Relaxed structures: LaAuS2

Films of LaAuS2 with (010) faces were cut to different thicknesses. Each has the bulk's composition, and bare surfaces. Indices refer to the conventional cell of the ordered crystal (C2/m). The in-plane lattice was held at the bulk's, and all atoms relaxed.

LaAuS2 (C2/m), relaxed in PBEsol:
{"group": "C2/m", "cell": {"a": 7.431, "b": 4.597, "c": 6.856, "beta": 112.09}, "sites": [["Au", "2c", 0, 0, 0.5], ["La", "2a", 0, 0, 0], ["S", "4i", 0.2226, 0.5, 0.2061]]}

LaAuS2 (C2/m), relaxed in r2SCAN+D3(BJ):
{"group": "C2/m", "cell": {"a": 7.48, "b": 4.568, "c": 6.932, "beta": 111.59}, "sites": [["Au", "2c", 0, 0, 0.5], ["La", "2a", 0, 0, 0], ["S", "4i", 0.2248, 0.5, 0.2099]]}

The (010) surface of LaAuS2 (C2/m), 4.6 Å film, relaxed in r2SCAN:
8
Lattice="7.1502 -0.0251 0 -2.9401 6.9493 0 0 0 15.2986" pbc="T T F"
S 0.625 1.732 6.286
S 3.585 5.192 6.286
Au 2.105 3.462 6.525
La -1.47 3.475 6.981
La 0 0 8.318
Au 3.575 -0.013 8.774
S 5.055 1.718 9.013
S -0.845 5.206 9.013

The (010) surface of LaAuS2 (C2/m), 4.6 Å film, relaxed in PBEsol:
8
Lattice="6.8552 0.0003 0 -2.7943 6.8851 0 0 0 15.2986" pbc="T T F"
S 0.648 1.648 6.3
S 3.413 5.238 6.3
Au 2.03 3.443 6.546
La -1.397 3.443 6.936
La 0 0 8.363
Au 3.428 0 8.753
S 4.81 1.795 8.999
S -0.749 5.09 8.999

The (010) surface of LaAuS2 (C2/m), 4.6 Å film, relaxed in r2SCAN+D3(BJ):
8
Lattice="6.9344 0.0378 0 -2.7903 6.9388 0 0 0 15.2986" pbc="T T F"
S 0.684 1.68 6.302
S 3.461 5.296 6.302
Au 2.072 3.488 6.541
La -1.395 3.469 6.938
La 0 0 8.361
Au 3.467 0.019 8.757
S 4.856 1.827 8.997
S -0.712 5.15 8.997

The (010) surface of LaAuS2 (C2/m), 6.9 Å film, relaxed in r2SCAN:
12
Lattice="7.1502 -0.0251 0 -2.9401 6.9493 0 0 0 17.5973" pbc="T T F"
S 0.654 1.68 6.512
S 3.556 5.244 6.512
La -1.47 3.475 6.653
Au 2.105 3.462 6.658
La 0 0 8.799
Au 3.575 -0.013 8.799
S 4.849 1.871 8.799
S -0.639 5.053 8.799
La -1.47 3.475 10.944
Au 2.105 3.462 10.939
S 0.654 1.68 11.085
S 3.556 5.244 11.085

The (010) surface of LaAuS2 (C2/m), 6.9 Å film, relaxed in PBEsol:
12
Lattice="6.8552 0.0003 0 -2.7943 6.8851 0 0 0 17.5973" pbc="T T F"
S 0.666 1.608 6.511
S 3.395 5.277 6.511
La -1.397 3.443 6.653
Au 2.03 3.443 6.672
La 0 0 8.799
Au 3.428 0 8.799
S 4.609 1.93 8.799
S -0.548 4.956 8.799
La -1.397 3.443 10.944
Au 2.03 3.443 10.926
S 0.666 1.608 11.087
S 3.395 5.277 11.087

The (010) surface of LaAuS2 (C2/m), 6.9 Å film, relaxed in r2SCAN+D3(BJ):
12
Lattice="6.9344 0.0378 0 -2.7903 6.9388 0 0 0 17.5973" pbc="T T F"
S 0.702 1.643 6.51
S 3.443 5.334 6.51
La -1.395 3.469 6.646
Au 2.072 3.488 6.67
La 0 0 8.799
Au 3.467 0.019 8.799
S 4.66 1.961 8.799
S -0.516 5.016 8.799
Au 2.072 3.488 10.927
La -1.395 3.469 10.951
S 0.702 1.643 11.087
S 3.443 5.334 11.087

The (010) surface of LaAuS2 (C2/m), 9.2 Å film, relaxed in r2SCAN:
16
Lattice="7.1502 -0.0251 0 -2.9401 6.9493 0 0 0 19.8959" pbc="T T F"
S 0.649 1.693 6.424
S 3.561 5.231 6.424
Au 2.105 3.462 6.624
La -1.47 3.475 6.777
La 0 0 8.603
Au 3.575 -0.013 8.857
S 4.889 1.854 8.895
S -0.679 5.07 8.895
S 0.791 1.596 11.001
Au 2.105 3.462 11.039
S 3.419 5.329 11.001
La -1.47 3.475 11.293
La 0 0 13.119
Au 3.575 -0.013 13.272
S 5.031 1.756 13.471
S -0.821 5.168 13.471

The (010) surface of LaAuS2 (C2/m), 9.2 Å film, relaxed in PBEsol:
16
Lattice="6.8552 0.0003 0 -2.7943 6.8851 0 0 0 19.8959" pbc="T T F"
S 0.66 1.622 6.426
S 3.401 5.263 6.426
Au 2.03 3.443 6.637
La -1.397 3.443 6.766
La 0 0 8.622
Au 3.428 0 8.866
S 4.65 1.914 8.893
S -0.589 4.972 8.893
S 0.808 1.529 11.003
Au 2.03 3.443 11.03
S 3.253 5.357 11.003
La -1.397 3.443 11.274
La 0 0 13.13
Au 3.428 0 13.259
S 4.798 1.821 13.47
S -0.737 5.065 13.47

The (010) surface of LaAuS2 (C2/m), 9.2 Å film, relaxed in r2SCAN+D3(BJ):
16
Lattice="6.9344 0.0378 0 -2.7903 6.9388 0 0 0 19.8959" pbc="T T F"
S 0.698 1.656 6.435
S 3.446 5.321 6.435
Au 2.072 3.488 6.65
La -1.395 3.469 6.765
La 0 0 8.621
Au 3.467 0.019 8.871
S 4.698 1.945 8.891
S -0.553 5.032 8.891
S 0.842 1.562 11.005
Au 2.072 3.488 11.025
S 3.302 5.414 11.005
La -1.395 3.469 11.275
La 0 0 13.131
Au 3.467 0.019 13.246
S 4.841 1.851 13.461
S -0.697 5.125 13.461

The (010) surface of LaAuS2 (C2/m), 11.5 Å film, relaxed in r2SCAN:
20
Lattice="7.1502 -0.0251 0 -2.9401 6.9493 0 0 0 22.1946" pbc="T T F"
S 0.658 1.682 6.478
S 3.552 5.242 6.478
Au 2.105 3.462 6.647
La -1.47 3.475 6.699
La 0 0 8.702
Au 3.575 -0.013 8.797
S 4.874 1.857 8.82
S -0.664 5.067 8.82
S 0.766 1.59 11.097
La -1.47 3.475 11.097
Au 2.105 3.462 11.097
S 3.444 5.334 11.097
Au 3.575 -0.013 13.397
S 4.874 1.857 13.374
S -0.664 5.067 13.374
La 0 0 13.493
La -1.47 3.475 15.495
Au 2.105 3.462 15.548
S 0.658 1.682 15.717
S 3.552 5.242 15.717

The (010) surface of LaAuS2 (C2/m), 11.5 Å film, relaxed in PBEsol:
20
Lattice="6.8552 0.0003 0 -2.7943 6.8851 0 0 0 22.1946" pbc="T T F"
S 0.669 1.611 6.48
S 3.392 5.275 6.48
La -1.397 3.443 6.695
Au 2.03 3.443 6.662
La 0 0 8.714
Au 3.428 0 8.79
S 4.637 1.916 8.822
S -0.576 4.97 8.822
S 0.778 1.527 11.097
La -1.397 3.443 11.097
Au 2.03 3.443 11.097
S 3.283 5.358 11.097
Au 3.428 0 13.404
S 4.637 1.916 13.373
S -0.576 4.97 13.373
La 0 0 13.481
La -1.397 3.443 15.499
Au 2.03 3.443 15.532
S 0.669 1.611 15.715
S 3.392 5.275 15.715

The (010) surface of LaAuS2 (C2/m), 11.5 Å film, relaxed in r2SCAN+D3(BJ):
20
Lattice="6.9344 0.0378 0 -2.7903 6.9388 0 0 0 22.1946" pbc="T T F"
S 0.706 1.646 6.492
S 3.439 5.331 6.492
La -1.395 3.469 6.702
Au 2.072 3.488 6.68
La 0 0 8.719
Au 3.467 0.019 8.825
S 4.684 1.946 8.829
S -0.54 5.03 8.829
S 0.815 1.561 11.097
La -1.395 3.469 11.097
Au 2.072 3.488 11.097
S 3.329 5.416 11.097
Au 3.467 0.019 13.37
S 4.684 1.946 13.366
S -0.54 5.03 13.366
La 0 0 13.476
La -1.395 3.469 15.493
Au 2.072 3.488 15.515
S 0.706 1.646 15.703
S 3.439 5.331 15.703
